Relaxed structures: TiSi2O6

Films of TiSi2O6 with (001) faces were cut to different thicknesses. Each has the bulk's composition, and bare surfaces. Indices refer to the conventional cell of the ordered crystal (C2/c). The in-plane lattice was held at the bulk's, and all atoms relaxed.

TiSi2O6 (C2/c), relaxed in PBE (VASP):
{"group": "C2/c", "cell": {"a": 9.749, "b": 8.827, "c": 5.37, "beta": 110.0}, "sites": [["O", "8f", 0.1163, 0.0689, 0.6307], ["O", "8f", 0.1388, 0.244, 0.2255], ["O", "8f", 0.143, 0.4915, 0.9589], ["Si", "8f", 0.2028, 0.4172, 0.253], ["Ti", "4e", 0, 0.1102, 0.25]]}

The (001) surface of TiSi2O6 (C2/c), 5.0 Å film, relaxed in PBE (VASP):
18
Lattice="6.5757 0.0001 0 -0.6516 6.5433 0 0 0 17.6314" pbc="T T F"
O 1.614 4.359 5.732
Si 1.559 5.479 6.794
O 0.013 6.373 6.775
O 3.078 6.298 6.988
Ti 4.864 6.419 7.409
O 5.172 4.342 7.782
O 5.517 1.647 8.222
O 1.34 4.946 8.441
Si 4.71 3.004 8.67
Si -0.147 4.772 8.962
O 3.223 2.83 9.19
O 5.621 6.129 9.409
O 5.966 3.434 9.849
Ti 6.275 1.357 10.223
O 1.484 1.478 10.643
Si 3.004 2.298 10.838
O 4.549 1.403 10.856
O 2.949 3.417 11.9

The (001) surface of TiSi2O6 (C2/c), 10.1 Å film, relaxed in PBE (VASP):
36
Lattice="6.5757 0.0001 0 -0.6516 6.5433 0 0 0 22.6779" pbc="T T F"
O 1.586 4.334 6.198
O 0.765 0.029 6.797
Si 1.562 5.649 7.039
O 3.061 6.471 7.059
O 5.031 4.51 7.256
Ti 4.927 6.387 7.306
O 5.529 1.803 8.131
Si 4.877 3.306 8.273
O 1.349 5.348 8.748
O 3.357 3.149 8.833
O 5.47 6.263 9.338
O 5.882 3.671 9.649
Si 0.107 5.159 9.723
Ti 6.194 1.537 10.003
O 1.432 1.767 10.031
Si 2.893 2.489 10.234
O 4.166 1.52 10.743
O 0.468 5.37 11.294
O 2.733 3.638 11.384
O 6.262 0.945 11.935
Si 0.308 6.52 12.444
O 2.421 0.698 12.647
Ti 4.234 0.929 12.674
Si 3.094 3.85 12.955
O 3.895 5.338 13.029
O 4.307 2.746 13.34
O -0.156 5.859 13.844
O 1.852 3.661 13.93
Si 4.9 5.703 14.405
O 4.899 0.663 14.547
Ti 4.85 2.622 15.372
O 4.745 4.499 15.421
O 0.14 2.538 15.619
Si 1.639 3.36 15.638
O 3.088 2.437 15.881
O 1.615 4.675 16.48
